Relaxed structures: La2Pd4AuSb3

One point defect at a time was put into La2Pd4AuSb3: Sb vacancy (4-fold site); Sb interstitial; Au interstitial. The perfect cell has 30 atoms. Its lattice was held, and the atoms relaxed.

La2Pd4AuSb3 (P-4m2), relaxed in PBEsol:
{"group": "P-4m2", "cell": {"a": 4.535, "c": 10.545}, "sites": [["Au", "1c", 0.5, 0.5, 0.5], ["La", "2g", 0, 0.5, 0.7522], ["Pd", "1a", 0, 0, 0], ["Pd", "1b", 0.5, 0.5, 0], ["Pd", "2g", 0, 0.5, 0.3715], ["Sb", "1d", 0, 0, 0.5], ["Sb", "2g", 0, 0.5, 0.1303]]}

A neutral Sb vacancy (4-fold site) in La2Pd4AuSb3 (P-4m2), 30-atom cell, relaxed in PBEsol:
29
Lattice="4.5349 4.5349 0 -4.5349 9.0697 0 0 0 10.5449" pbc="T T T"
Pd 0.149 4.421 0.003
Pd 2.347 6.658 0.002
Pd -2.442 6.881 0.001
Pd -0.091 9.241 0.002
Sb 2.276 9.035 1.274
Sb -2.295 9.087 1.548
Sb 2.367 4.512 1.607
La 0.023 2.339 2.642
La -0.033 6.806 2.625
La 0.054 11.262 2.621
Pd 2.174 8.884 3.905
Pd 3.718 4.427 4.086
Pd -2.554 9.243 4.227
Au 2.111 6.395 5.015
Au 1.915 2.722 5.195
Au -2.238 6.755 5.234
Sb -0.083 9.288 5.311
Sb -0.137 4.599 5.38
Pd 0 1.177 6.387
Pd -0.126 11.838 6.353
Pd 0.067 7.028 6.712
La -2.316 9.046 7.847
La 2.166 4.567 7.903
La 2.229 9.113 7.969
Sb -0.04 2.226 8.939
Sb -0.103 11.421 9.003
Sb -0.041 6.841 9.316
Pd 0.025 0.053 10.542
Pd 2.189 2.257 10.541

A neutral Sb interstitial in La2Pd4AuSb3 (P-4m2), 30-atom cell, relaxed in PBEsol:
31
Lattice="4.5349 4.5349 0 -4.5349 9.0697 0 0 0 10.5449" pbc="T T T"
Pd 0.117 4.564 0.034
Pd 2.241 6.705 0.035
Pd 2.139 2.256 0.06
Sb -2.089 8.929 1.17
Sb 2.367 4.486 1.456
Sb -2.085 4.357 1.586
La 0.152 11.316 2.226
La 0.013 6.73 2.443
La 0.176 2.096 2.509
Pd -2.172 8.743 3.745
Pd -2.358 5.608 3.921
Pd 2.298 4.798 4.044
Au 2.259 7.484 4.212
Sb -1.89 11.3 4.578
Sb -0.072 4.425 5.196
Sb 0.062 8.932 5.28
Sb -4.366 8.955 5.285
Au -2.179 7.154 6.053
Pd 3.186 6.426 6.446
Pd 0.436 6.617 6.481
Au 1.246 2.198 6.727
Pd -0.258 11.195 6.68
La -2.259 4.613 7.882
La 2.37 4.499 8.197
La -2.157 9.008 8.325
Sb 0.092 6.762 9.046
Sb -0.107 2.377 9.059
Sb 0.028 11.336 9.283
Pd 0.051 0.184 10.507
Pd -2.13 6.51 10.456
Pd 0.353 8.972 10.524

A neutral Au interstitial in La2Pd4AuSb3 (P-4m2), 30-atom cell, relaxed in PBEsol:
31
Lattice="4.5349 4.5349 0 -4.5349 9.0697 0 0 0 10.5449" pbc="T T T"
Pd 0.106 4.797 0.043
Pd -4.328 8.91 0.027
Pd 2.221 6.904 0.056
Pd -2.025 11.294 0.12
Sb -2.027 8.87 1.333
Sb 2.485 4.588 1.366
Sb -2.161 4.676 1.463
La 0.051 2.706 2.449
La -0.042 11.04 2.589
La 0.442 6.76 2.728
Pd -4.205 9.191 2.901
Au -1.944 7.92 3.944
Pd 2.329 4.399 4.02
Pd -2.175 4.928 4.087
Au -2.454 10.73 4.539
Sb 0.101 4.504 5.34
Au 2.542 6.91 5.283
Sb 0.061 9.223 5.38
Sb -0.056 0.172 5.524
Au -2.769 6.807 6.241
Pd -0.02 6.867 6.416
Pd -0.95 11.517 6.55
Pd 0.476 2.396 6.841
La -2.052 4.394 7.964
La 2.297 4.714 8.114
La -2.229 9.165 8.078
Sb 0.025 6.902 9.014
Sb 0.061 11.371 8.95
Sb 0.122 2.33 9.416
Pd -2.256 6.728 10.382
Pd 0.232 9.159 10.388
